Relaxed structures: BaTiO3

Biaxial strain was applied to BaTiO3 in the (111) plane. Positive strain is tensile. The atoms and the rest of the lattice relaxed, so that the only stress is the imposed one.

BaTiO3 (Pm-3m), +1% biaxial strain in the (111) plane, relaxed in PBE (GPAW):
{"group": "R-3m", "cell": {"a": 5.755, "c": 6.944}, "sites": [["Ba", "3a", 0, 0, 0], ["O", "9e", 0, 0.5, 0], ["Ti", "3b", 0, 0, 0.5]]}

BaTiO3 (Pm-3m), +2% biaxial strain in the (111) plane, relaxed in PBE (GPAW):
{"group": "R-3m", "cell": {"a": 5.812, "c": 6.911}, "sites": [["Ba", "3a", 0, 0, 0], ["O", "9e", 0, 0.5, 0], ["Ti", "3b", 0, 0, 0.5]]}

BaTiO3 (Pm-3m), +2% biaxial strain in the (111) plane, other dimensions held, relaxed in PBE (GPAW):
{"group": "R-3m", "cell": {"a": 5.812, "c": 6.979}, "sites": [["Ba", "3a", 0, 0, 0], ["O", "9e", 0, 0.5, 0], ["Ti", "3b", 0, 0, 0.5]]}
